Relaxed structures: Rh2P

One point defect at a time was put into Rh2P: P vacancy; Rh-on-P antisite; Rh vacancy. The perfect cell has 24 atoms. Its lattice was held, and the atoms relaxed.

A neutral P vacancy in Rh2P (Fm-3m), 24-atom cell, relaxed in PBEsol (VASP):
{"group": "F-43m", "cell": {"a": 10.966}, "sites": [["P", "4a", 0, 0, 0], ["P", "24g", 0.0023, 0.25, 0.75], ["Rh", "16e", 0.1194, 0.1194, 0.6194], ["Rh", "16e", 0.1218, 0.1218, 0.1218], ["Rh", "16e", 0.1274, 0.1274, 0.8726], ["Rh", "16e", 0.1313, 0.1313, 0.3687]]}

A neutral Rh-on-P antisite in Rh2P (Fm-3m), 24-atom cell, relaxed in PBEsol (VASP):
{"group": "Fm-3m", "cell": {"a": 10.966}, "sites": [["P", "4b", 0, 0, 0.5], ["P", "24d", 0, 0.25, 0.25], ["Rh", "4a", 0, 0, 0], ["Rh", "32f", 0.1235, 0.1235, 0.3765], ["Rh", "32f", 0.1305, 0.1305, 0.1305]]}

A neutral Rh vacancy in Rh2P (Fm-3m), 24-atom cell, relaxed in PBEsol (VASP):
{"group": "F-43m", "cell": {"a": 10.966}, "sites": [["P", "16e", 0.1245, 0.1245, 0.6245], ["P", "16e", 0.1261, 0.1261, 0.1261], ["Rh", "4b", 0, 0, 0.5], ["Rh", "4c", 0.25, 0.25, 0.25], ["Rh", "4d", 0.25, 0.25, 0.75], ["Rh", "24f", 0, 0, 0.2429], ["Rh", "24g", 0.001, 0.25, 0.75]]}
